Relaxed structures: Ta4NbCN4

In Ta4NbCN4, every Nb atom was replaced by Ti or V. Each began in the structure of Ta4NbCN4, and the atoms and the lattice relaxed within its symmetry.

Ta4TiCN4 (P3m1), spin-polarized, relaxed in PBEsol:
{"group": "P3m1", "cell": {"a": 2.938, "c": 14.157}, "sites": [["C", "1a", 0, 0, 0.7969], ["N", "1a", 0, 0, 0.0003], ["N", "1a", 0, 0, 0.2004], ["N", "1a", 0, 0, 0.4018], ["N", "1a", 0, 0, 0.5999], ["Ta", "1b", "1/3", "2/3", 0.0989], ["Ta", "1b", "1/3", "2/3", 0.3013], ["Ta", "1b", "1/3", "2/3", 0.5041], ["Ta", "1b", "1/3", "2/3", 0.8951], ["Ti", "1b", "1/3", "2/3", 0.7012]]}

Ta4VCN4 (P3m1), relaxed in PBEsol:
{"group": "P3m1", "cell": {"a": 2.912, "c": 14.085}, "sites": [["C", "1a", 0, 0, 0.7909], ["N", "1a", 0, 0, 0.2004], ["N", "1a", 0, 0, 0.4039], ["N", "1a", 0, 0, 0.6053], ["N", "1a", 0, 0, 0.9982], ["Ta", "1b", "1/3", "2/3", 0.0983], ["Ta", "1b", "1/3", "2/3", 0.3024], ["Ta", "1b", "1/3", "2/3", 0.5068], ["Ta", "1b", "1/3", "2/3", 0.893], ["V", "1b", "1/3", "2/3", 0.7009]]}
